Relaxed structures: EuAl2Ge2

One point defect at a time was put into EuAl2Ge2: Ge-on-Al antisite; Al-on-Ge antisite; Al-on-Eu antisite. The perfect cell has 30 atoms. Its lattice was held, and the atoms relaxed.

A neutral Ge-on-Al antisite in EuAl2Ge2 (P-3m1), 30-atom cell, spin-polarized, relaxed in PBEsol:
{"group": "P31m", "cell": {"a": 7.289, "c": 13.938}, "sites": [["Al", "1a", 0, 0, 0.6821], ["Al", "2b", "1/3", "2/3", 0.1872], ["Al", "2b", "1/3", "2/3", 0.6822], ["Al", "3c", 0, 0.3335, 0.8164], ["Al", "3c", 0, 0.3404, 0.319], ["Eu", "3c", 0, 0.6679, 0.9998], ["Eu", "3c", 0, 0.6699, 0.4992], ["Ge", "1a", 0, 0, 0.1769], ["Ge", "1a", 0, 0, 0.3627], ["Ge", "1a", 0, 0, 0.8699], ["Ge", "2b", "1/3", "2/3", 0.3733], ["Ge", "2b", "1/3", "2/3", 0.8697], ["Ge", "3c", 0, 0.334, 0.6291], ["Ge", "3c", 0, 0.3399, 0.1311]]}

A neutral Al-on-Ge antisite in EuAl2Ge2 (P-3m1), 30-atom cell, spin-polarized, relaxed in PBEsol:
{"group": "P31m", "cell": {"a": 7.289, "c": 13.938}, "sites": [["Al", "1a", 0, 0, 0.1846], ["Al", "1a", 0, 0, 0.3756], ["Al", "1a", 0, 0, 0.6815], ["Al", "2b", "1/3", "2/3", 0.1834], ["Al", "2b", "1/3", "2/3", 0.6832], ["Al", "3c", 0, 0.3338, 0.8168], ["Al", "3c", 0, 0.3339, 0.3179], ["Eu", "3c", 0, 0.6615, 0.5005], ["Eu", "3c", 0, 0.668, 0.9995], ["Ge", "1a", 0, 0, 0.8693], ["Ge", "2b", "1/3", "2/3", 0.3701], ["Ge", "2b", "1/3", "2/3", 0.8705], ["Ge", "3c", 0, 0.3328, 0.6295], ["Ge", "3c", 0, 0.3335, 0.1274]]}

A neutral Al-on-Eu antisite in EuAl2Ge2 (P-3m1), 30-atom cell, spin-polarized, relaxed in PBEsol:
{"group": "P-31m", "cell": {"a": 7.289, "c": 13.938}, "sites": [["Al", "1a", 0, 0, 0], ["Al", "6k", 0, 0.3291, 0.6873], ["Al", "6k", 0, 0.3415, 0.1797], ["Eu", "1b", 0, 0, 0.5], ["Eu", "2c", "1/3", "2/3", 0], ["Eu", "2d", "1/3", "2/3", 0.5], ["Ge", "6k", 0, 0.319, 0.8774], ["Ge", "6k", 0, 0.3364, 0.3684]]}
